Orthorhombic Li2PdSe2 from first principles

This crystal was modelled from Na2PdSe2 (Cmc21) by replacing Na by Li.

Method
Our DFT code relaxed the cell in PBEsol, with our DFT code's soft PAW datasets, plane waves to 420 eV, Gaussian smearing of 0.02 eV. That geometry also served for the hybrid HSE06 (VASP), the hybrid HISS (our DFT code) and rev-vdW-DF2 (VASP).

Computing times, on virtual CPUs of a shared AMD EPYC server
Method | k-points | One run
PBEsol (our DFT code) | 8×8×3 | 66 s on 1 CPU
rev-vdW-DF2 (VASP) | 8×8×3 | not given
HISS (our DFT code) | 4×4×1 | 65 s on 1 CPU
HSE06 (VASP) | 4×4×1 | not given
PBEsol+DMFT (w2dynamics) | 10×10×4 | not given
One run is the wall time to compute the 10-atom cell from scratch, at fixed geometry with those k-points, plus any analysis of its bands, orbitals and charges, which differs between methods. DMFT's k-points and times are for primitive cells, which can have fewer atoms, and one run covers its bands and all the iterations of its loop.

HISS is a doubly range-separated hybrid on PBE, with exact exchange only at middle range.

Properties
Property | Method and value
Band gap (eV) | PBEsol gives 0.28, HSE06 gives 1.09, HISS gives 1.41, rev-vdW-DF2 gives 0.30
Formation energy (eV/atom) | PBEsol gives −0.843
Volume per atom (Å³) | PBEsol gives 17.97
Harmonic-mean electron mass (m_e) | rev-vdW-DF2 gives 0.490
Harmonic-mean hole mass (m_e) | rev-vdW-DF2 gives 0.63
Highest TO phonon at Γ (cm⁻¹) | PBEsol gives 316

Local-orbital PBEsol in the program CP2K has no result, as it failed a test of convergence. r2SCAN in the program VASP has no result, as its relaxation didn't settle in 14 steps. Dynamical mean-field theory (PBEsol+DMFT in w2dynamics; U = 5.1 eV and J = 0.7 eV on Pd d; a static U of 3 eV on Se p) describes the paramagnet at 600 K. Such results depend on U and J, and a gap is typically 0.6 eV off. The paramagnet is an insulator, whose states are 19% Pd d just below the gap and 31% just above. It has a gap of about 0.7 eV and no large unscreened d moment.

Stability
At 0 K, PBEsol finds almost no stiffness against one strain.

Structure
The crystal is orthorhombic, Cmc21 (No. 36), with a = 3.670 Å, b = 9.237 Å, c = 10.601 Å. Its sites are Li 4a (0, 0.054, 0.0120), 4a (0, 0.661, 0.2593); Se 4a (0, 0.054, 0.7554), 4a (0, 0.240, 0.4903); Pd 4a (0, 0.352, 0.1231).